Relaxed structures: Ti3Al5

In Ti3Al5, every Ti atom was replaced by Nb, Mo or Ta. Each began in the structure of Ti3Al5, and the atoms and the lattice relaxed within its symmetry.

Ti3Al5 (Fmm2), relaxed in PBEsol (our DFT code):
{"group": "Fmm2", "cell": {"a": 5.918, "b": 7.693, "c": 11.315}, "sites": [["Al", "4a", 0, 0, 0.2528], ["Al", "4a", 0, 0, 0.5026], ["Al", "4a", 0, 0, 0.9956], ["Al", "8b", 0.25, 0.25, 0.1257], ["Ti", "4a", 0, 0, 0.7568], ["Ti", "8b", 0.25, 0.25, 0.3704]]}

Ti3Al5 (Fmm2), relaxed in AM05 (VASP):
{"group": "Fmm2", "cell": {"a": 5.909, "b": 7.68, "c": 11.331}, "sites": [["Al", "4a", 0, 0, 0.2524], ["Al", "4a", 0, 0, 0.5027], ["Al", "4a", 0, 0, 0.9959], ["Al", "8b", 0.25, 0.25, 0.1256], ["Ti", "4a", 0, 0, 0.7569], ["Ti", "8b", 0.25, 0.25, 0.3704]]}

Ti3Al5 (Fmm2), relaxed in SCAN (VASP):
{"group": "Fmm2", "cell": {"a": 5.925, "b": 7.75, "c": 11.318}, "sites": [["Al", "4a", 0, 0, 0.2534], ["Al", "4a", 0, 0, 0.5028], ["Al", "4a", 0, 0, 0.9951], ["Al", "8b", 0.25, 0.25, 0.1258], ["Ti", "4a", 0, 0, 0.7557], ["Ti", "8b", 0.25, 0.25, 0.3707]]}

Ti3Al5 (Fmm2), relaxed in OFR2 (VASP):
{"group": "Fmm2", "cell": {"a": 5.902, "b": 7.735, "c": 11.277}, "sites": [["Al", "4a", 0, 0, 0.2522], ["Al", "4a", 0, 0, 0.502], ["Al", "4a", 0, 0, 0.9965], ["Al", "8b", 0.25, 0.25, 0.1257], ["Ti", "4a", 0, 0, 0.7558], ["Ti", "8b", 0.25, 0.25, 0.3711]]}

Ti3Al5 (Fmm2), relaxed in HSE06 (our DFT code):
{"group": "Fmm2", "cell": {"a": 5.968, "b": 7.756, "c": 11.301}, "sites": [["Al", "4a", 0, 0, 0.2544], ["Al", "4a", 0, 0, 0.5023], ["Al", "4a", 0, 0, 0.9941], ["Al", "8b", 0.25, 0.25, 0.126], ["Ti", "4a", 0, 0, 0.7566], ["Ti", "8b", 0.25, 0.25, 0.3703]]}

Ti3Al5 (Fmm2), relaxed in HSEsol (our DFT code):
{"group": "Fmm2", "cell": {"a": 5.931, "b": 7.677, "c": 11.263}, "sites": [["Al", "4a", 0, 0, 0.2542], ["Al", "4a", 0, 0, 0.5027], ["Al", "4a", 0, 0, 0.994], ["Al", "8b", 0.25, 0.25, 0.126], ["Ti", "4a", 0, 0, 0.7573], ["Ti", "8b", 0.25, 0.25, 0.37]]}

Nb3Al5 (Fmm2), relaxed in PBEsol (our DFT code):
{"group": "Fmm2", "cell": {"a": 6.032, "b": 7.368, "c": 11.858}, "sites": [["Al", "4a", 0, 0, 0.2479], ["Al", "4a", 0, 0, 0.5079], ["Al", "4a", 0, 0, 0.9974], ["Al", "8b", 0.25, 0.25, 0.1224], ["Nb", "4a", 0, 0, 0.7535], ["Nb", "8b", 0.25, 0.25, 0.3742]]}

Nb3Al5 (Fmm2), relaxed in AM05 (VASP):
{"group": "Fmm2", "cell": {"a": 6.036, "b": 7.356, "c": 11.885}, "sites": [["Al", "4a", 0, 0, 0.2476], ["Al", "4a", 0, 0, 0.5079], ["Al", "4a", 0, 0, 0.9977], ["Al", "8b", 0.25, 0.25, 0.1223], ["Nb", "4a", 0, 0, 0.7531], ["Nb", "8b", 0.25, 0.25, 0.3745]]}

Nb3Al5 (Fmm2), relaxed in SCAN (VASP):
{"group": "Fmm2", "cell": {"a": 6.065, "b": 7.352, "c": 11.963}, "sites": [["Al", "4a", 0, 0, 0.2468], ["Al", "4a", 0, 0, 0.5089], ["Al", "4a", 0, 0, 0.9977], ["Al", "8b", 0.25, 0.25, 0.122], ["Nb", "4a", 0, 0, 0.7525], ["Nb", "8b", 0.25, 0.25, 0.3751]]}

Nb3Al5 (Fmm2), relaxed in HSE06 (our DFT code):
{"group": "Fmm2", "cell": {"a": 6.068, "b": 7.357, "c": 11.945}, "sites": [["Al", "4a", 0, 0, 0.2469], ["Al", "4a", 0, 0, 0.5088], ["Al", "4a", 0, 0, 0.9962], ["Al", "8b", 0.25, 0.25, 0.1221], ["Nb", "4a", 0, 0, 0.7537], ["Nb", "8b", 0.25, 0.25, 0.375]]}

Nb3Al5 (Fmm2), relaxed in HSEsol (our DFT code):
{"group": "Fmm2", "cell": {"a": 6.033, "b": 7.312, "c": 11.889}, "sites": [["Al", "4a", 0, 0, 0.2473], ["Al", "4a", 0, 0, 0.5085], ["Al", "4a", 0, 0, 0.9961], ["Al", "8b", 0.25, 0.25, 0.1223], ["Nb", "4a", 0, 0, 0.7537], ["Nb", "8b", 0.25, 0.25, 0.3749]]}

Mo3Al5 (started in Fmm2), relaxed in PBEsol (our DFT code) (doubtful: it relaxed to a cell whose proportions differ from the given one's by over 8%):
{"group": "I4mm", "cell": {"a": 4.613, "c": 11.448}, "sites": [["Al", "2a", 0, 0, 0.0051], ["Al", "2a", 0, 0, 0.5013], ["Al", "2a", 0, 0, 0.7462], ["Al", "4b", 0, 0.5, 0.376], ["Mo", "2a", 0, 0, 0.2423], ["Mo", "4b", 0, 0.5, 0.1266]]}

Mo3Al5 (Fmm2), relaxed in AM05 (VASP):
{"group": "Fmm2", "cell": {"a": 6.5, "b": 6.506, "c": 11.476}, "sites": [["Al", "4a", 0, 0, 0.0052], ["Al", "4a", 0, 0, 0.5014], ["Al", "4a", 0, 0, 0.7464], ["Al", "8b", 0.25, 0.25, 0.3758], ["Mo", "4a", 0, 0, 0.2421], ["Mo", "8b", 0.25, 0.25, 0.1266]]}

Mo3Al5 (started in Fmm2), relaxed in SCAN (VASP):
{"group": "I4mm", "cell": {"a": 4.615, "c": 11.468}, "sites": [["Al", "2a", 0, 0, 0.2545], ["Al", "2a", 0, 0, 0.4981], ["Al", "2a", 0, 0, 0.9953], ["Al", "4b", 0, 0.5, 0.1239], ["Mo", "2a", 0, 0, 0.7579], ["Mo", "4b", 0, 0.5, 0.3732]]}

Mo3Al5 (Fmm2), relaxed in HSE06 (our DFT code):
{"group": "Fmm2", "cell": {"a": 6.533, "b": 6.537, "c": 11.446}, "sites": [["Al", "4a", 0, 0, 0.0054], ["Al", "4a", 0, 0, 0.5021], ["Al", "4a", 0, 0, 0.7453], ["Al", "8b", 0.25, 0.25, 0.3761], ["Mo", "4a", 0, 0, 0.2416], ["Mo", "8b", 0.25, 0.25, 0.1267]]}

Mo3Al5 (Fmm2), relaxed in HSEsol (our DFT code):
{"group": "Fmm2", "cell": {"a": 6.491, "b": 6.496, "c": 11.413}, "sites": [["Al", "4a", 0, 0, 0.0057], ["Al", "4a", 0, 0, 0.5022], ["Al", "4a", 0, 0, 0.7452], ["Al", "8b", 0.25, 0.25, 0.3759], ["Mo", "4a", 0, 0, 0.2417], ["Mo", "8b", 0.25, 0.25, 0.1267]]}

Ta3Al5 (Fmm2), relaxed in PBEsol (our DFT code):
{"group": "Fmm2", "cell": {"a": 6.002, "b": 7.45, "c": 11.783}, "sites": [["Al", "4a", 0, 0, 0.2492], ["Al", "4a", 0, 0, 0.5067], ["Al", "4a", 0, 0, 0.9979], ["Al", "8b", 0.25, 0.25, 0.1224], ["Ta", "4a", 0, 0, 0.7532], ["Ta", "8b", 0.25, 0.25, 0.3741]]}

Ta3Al5 (Fmm2), relaxed in AM05 (VASP):
{"group": "Fmm2", "cell": {"a": 5.993, "b": 7.428, "c": 11.8}, "sites": [["Al", "4a", 0, 0, 0.2488], ["Al", "4a", 0, 0, 0.5066], ["Al", "4a", 0, 0, 0.9981], ["Al", "8b", 0.25, 0.25, 0.1224], ["Ta", "4a", 0, 0, 0.7533], ["Ta", "8b", 0.25, 0.25, 0.3742]]}

Ta3Al5 (Fmm2), relaxed in SCAN (VASP):
{"group": "Fmm2", "cell": {"a": 5.988, "b": 7.406, "c": 11.799}, "sites": [["Al", "4a", 0, 0, 0.2489], ["Al", "4a", 0, 0, 0.5067], ["Al", "4a", 0, 0, 0.9981], ["Al", "8b", 0.25, 0.25, 0.1223], ["Ta", "4a", 0, 0, 0.7537], ["Ta", "8b", 0.25, 0.25, 0.374]]}

Ta3Al5 (Fmm2), relaxed in OFR2 (VASP):
{"group": "Fmm2", "cell": {"a": 5.993, "b": 7.424, "c": 11.807}, "sites": [["Al", "4a", 0, 0, 0.2478], ["Al", "4a", 0, 0, 0.5074], ["Al", "4a", 0, 0, 0.9984], ["Al", "8b", 0.25, 0.25, 0.1222], ["Ta", "4a", 0, 0, 0.7529], ["Ta", "8b", 0.25, 0.25, 0.3746]]}

Ta3Al5 (Fmm2), relaxed in HSE06 (our DFT code):
{"group": "Fmm2", "cell": {"a": 6.044, "b": 7.449, "c": 11.864}, "sites": [["Al", "4a", 0, 0, 0.2483], ["Al", "4a", 0, 0, 0.5075], ["Al", "4a", 0, 0, 0.9971], ["Al", "8b", 0.25, 0.25, 0.1221], ["Ta", "4a", 0, 0, 0.7533], ["Ta", "8b", 0.25, 0.25, 0.3748]]}

Ta3Al5 (Fmm2), relaxed in HSEsol (our DFT code):
{"group": "Fmm2", "cell": {"a": 6.009, "b": 7.399, "c": 11.809}, "sites": [["Al", "4a", 0, 0, 0.2486], ["Al", "4a", 0, 0, 0.5072], ["Al", "4a", 0, 0, 0.9969], ["Al", "8b", 0.25, 0.25, 0.1223], ["Ta", "4a", 0, 0, 0.7533], ["Ta", "8b", 0.25, 0.25, 0.3747]]}

Mo3Al5 (Fmm2), held on the lattice of Ti3Al5, relaxed in r2SCAN (our DFT code):
{"group": "Fmm2", "cell": {"a": 5.93, "b": 7.751, "c": 11.33}, "sites": [["Al", "4a", 0, 0, 0.2574], ["Al", "4a", 0, 0, 0.5024], ["Al", "4a", 0, 0, 0.994], ["Al", "8b", 0.25, 0.25, 0.1232], ["Mo", "4a", 0, 0, 0.7521], ["Mo", "8b", 0.25, 0.25, 0.3739]]}

Mo3Al5 (Fmm2), held on the lattice of Ti3Al5, relaxed in PBEsol (our DFT code):
{"group": "Fmm2", "cell": {"a": 5.918, "b": 7.693, "c": 11.315}, "sites": [["Al", "4a", 0, 0, 0.2581], ["Al", "4a", 0, 0, 0.5021], ["Al", "4a", 0, 0, 0.9927], ["Al", "8b", 0.25, 0.25, 0.1236], ["Mo", "4a", 0, 0, 0.7527], ["Mo", "8b", 0.25, 0.25, 0.3736]]}

Mo3Al5 (Fmm2), held on the lattice of Ti3Al5, relaxed in AM05 (VASP):
{"group": "Fmm2", "cell": {"a": 5.909, "b": 7.679, "c": 11.331}, "sites": [["Al", "4a", 0, 0, 0.2577], ["Al", "4a", 0, 0, 0.5019], ["Al", "4a", 0, 0, 0.9929], ["Al", "8b", 0.25, 0.25, 0.1237], ["Mo", "4a", 0, 0, 0.7529], ["Mo", "8b", 0.25, 0.25, 0.3736]]}

Mo3Al5 (Fmm2), held on the lattice of Ti3Al5, relaxed in SCAN (VASP):
{"group": "Fmm2", "cell": {"a": 5.924, "b": 7.752, "c": 11.317}, "sites": [["Al", "4a", 0, 0, 0.2587], ["Al", "4a", 0, 0, 0.5023], ["Al", "4a", 0, 0, 0.9929], ["Al", "8b", 0.25, 0.25, 0.1232], ["Mo", "4a", 0, 0, 0.7522], ["Mo", "8b", 0.25, 0.25, 0.3737]]}

Mo3Al5 (Fmm2), held on the lattice of Ti3Al5, relaxed in HSE06 (our DFT code):
{"group": "Fmm2", "cell": {"a": 5.966, "b": 7.757, "c": 11.303}, "sites": [["Al", "4a", 0, 0, 0.2593], ["Al", "4a", 0, 0, 0.5024], ["Al", "4a", 0, 0, 0.9923], ["Al", "8b", 0.25, 0.25, 0.1233], ["Mo", "4a", 0, 0, 0.7529], ["Mo", "8b", 0.25, 0.25, 0.3732]]}

Mo3Al5 (Fmm2), held on the lattice of Ti3Al5, relaxed in HSEsol (our DFT code):
{"group": "Fmm2", "cell": {"a": 5.93, "b": 7.678, "c": 11.264}, "sites": [["Al", "4a", 0, 0, 0.2593], ["Al", "4a", 0, 0, 0.5022], ["Al", "4a", 0, 0, 0.9921], ["Al", "8b", 0.25, 0.25, 0.1235], ["Mo", "4a", 0, 0, 0.7529], ["Mo", "8b", 0.25, 0.25, 0.3733]]}
